Relaxed structures: ZrNbW

In ZrNbW, a fraction x of the Nb atoms was replaced by V. Every composition used one cell of 12 atoms with 4 of these sites, and the atoms and the lattice relaxed.

ZrNbW (Imma), relaxed in BEEF-vdW (VASP):
{"group": "Imma", "cell": {"a": 5.433, "b": 5.544, "c": 7.764}, "sites": [["Nb", "4a", 0, 0, 0], ["W", "4c", 0.25, 0.25, 0.25], ["Zr", "4e", 0, 0.25, 0.6234]]}

ZrNbW (Imma), relaxed in HSE06 (our DFT code):
{"group": "Imma", "cell": {"a": 5.39, "b": 5.528, "c": 7.698}, "sites": [["Nb", "4a", 0, 0, 0], ["W", "4c", 0.25, 0.25, 0.25], ["Zr", "4e", 0, 0.25, 0.6232]]}

Zr4Nb3VW4 (P2/m), relaxed in PBEsol (our DFT code):
{"group": "P2/m", "cell": {"a": 5.419, "b": 5.339, "c": 7.619, "beta": 90.58}, "sites": [["Nb", "1a", 0, 0, 0], ["Nb", "1f", 0, 0.5, 0.5], ["Nb", "1h", 0.5, 0.5, 0.5], ["V", "1d", 0.5, 0, 0], ["W", "4o", 0.2557, 0.2477, 0.7555], ["Zr", "2m", 0.2503, 0, 0.3747], ["Zr", "2n", 0.2519, 0.5, 0.1223]]}

Zr2NbVW2 (C2/m), relaxed in r2SCAN (our DFT code):
{"group": "C2/m", "cell": {"a": 9.294, "b": 5.339, "c": 5.407, "beta": 124.76}, "sites": [["Nb", "2a", 0, 0, 0], ["V", "2c", 0, 0, 0.5], ["W", "4f", 0.25, 0.25, 0.5], ["Zr", "4i", 0.124, 0.5, 0.8721]]}

Zr2NbVW2 (C2/m), relaxed in PBEsol (our DFT code):
{"group": "C2/m", "cell": {"a": 9.197, "b": 5.308, "c": 5.354, "beta": 124.62}, "sites": [["Nb", "2a", 0, 0, 0], ["V", "2c", 0, 0, 0.5], ["W", "4f", 0.25, 0.25, 0.5], ["Zr", "4i", 0.124, 0.5, 0.8723]]}

Zr2NbVW2 (C2/m), relaxed in BEEF-vdW (VASP):
{"group": "C2/m", "cell": {"a": 9.305, "b": 5.378, "c": 5.409, "beta": 124.55}, "sites": [["Nb", "2a", 0, 0, 0], ["V", "2c", 0, 0, 0.5], ["W", "4f", 0.25, 0.25, 0.5], ["Zr", "4i", 0.1241, 0.5, 0.8723]]}

Zr2NbVW2 (C2/m), relaxed in HSE06 (our DFT code):
{"group": "C2/m", "cell": {"a": 9.255, "b": 5.321, "c": 5.381, "beta": 124.49}, "sites": [["Nb", "2a", 0, 0, 0], ["V", "2c", 0, 0, 0.5], ["W", "4f", 0.25, 0.25, 0.5], ["Zr", "4i", 0.124, 0.5, 0.8718]]}

Zr4NbV3W4 (P2/m), relaxed in PBEsol (our DFT code):
{"group": "P2/m", "cell": {"a": 5.309, "b": 5.28, "c": 7.482, "beta": 90.36}, "sites": [["Nb", "1h", 0.5, 0.5, 0.5], ["V", "1a", 0, 0, 0], ["V", "1d", 0.5, 0, 0], ["V", "1f", 0, 0.5, 0.5], ["W", "4o", 0.2451, 0.2476, 0.7555], ["Zr", "2m", 0.2482, 0, 0.3735], ["Zr", "2n", 0.2499, 0.5, 0.1229]]}

ZrVW (Imma), relaxed in BEEF-vdW (VASP):
{"group": "Imma", "cell": {"a": 5.314, "b": 5.325, "c": 7.492}, "sites": [["V", "4a", 0, 0, 0], ["W", "4c", 0.25, 0.25, 0.25], ["Zr", "4e", 0, 0.25, 0.6252]]}

ZrVW (Imma), relaxed in HSE06 (our DFT code):
{"group": "Imma", "cell": {"a": 5.258, "b": 5.296, "c": 7.444}, "sites": [["V", "4a", 0, 0, 0], ["W", "4c", 0.25, 0.25, 0.25], ["Zr", "4e", 0, 0.25, 0.6253]]}
